Computed properties of Co2Pt3Cu3 (R3m)

The starting structure is that of Cu (Fm-3m), with 3/8 of the Cu replaced by Pt and 1/4 of the Cu replaced by Co in one ordered arrangement.

How was it computed?
The DFT code relaxed the cell in PBEsol, with the DFT code's soft PAW datasets, plane waves to 420 eV, Gaussian smearing of 0.1 eV. A copy was also relaxed with the machine-learned potential MACE-MPA-0 and r2SCAN.

Computing times, on virtual CPUs of a shared AMD EPYC server
Method | k-points | One run
PBEsol | 16×16×16 | 2.1 min on 16 CPUs
r2SCAN | 16×16×16 | 86 s on 16 CPUs
MACE-MPA-0 | n/a | under 1 s on 1 CPU
One run is the wall time to compute the 8-atom cell from scratch, at fixed geometry with those k-points, plus any analysis of its bands, orbitals and charges, which differs between methods.

The density of states is a broadened average over interpolated bands, and can be 20% or more from the value at the Fermi level itself. Bulk Co2Pt3Cu3 was computed with parallel spins. At its relaxed geometry under PBEsol, the lower of two antiparallel starts ends within 15 meV per magnetic atom, so the true order is left open.

Where are the atoms?
Trigonal, R3m (No. 160, hexagonal axes), with a = 2.644 Å, c = 50.935 Å
Co 3a (0, 0, 0.9999), 3a (0, 0, 0.2553)
Cu 3a (0, 0, 0.6277), 3a (0, 0, 0.7440), 3a (0, 0, 0.3718)
Pt 3a (0, 0, 0.8813), 3a (0, 0, 0.5004), 3a (0, 0, 0.1195)

What is known of its stability?
At 0 K, MACE-MPA-0 finds no imaginary vibration at the zone centre. In PBEsol it is unstable against its elements.

What does the calculation predict?
Formation energy (eV/atom): PBEsol gives 0.095, MACE-MPA-0 gives 0.077, r2SCAN gives 0.066
Bulk modulus (GPa): MACE-MPA-0 gives 188
Density of states within 0.4 eV of E_F (states/eV per atom): PBEsol gives 0.95, r2SCAN gives 0.74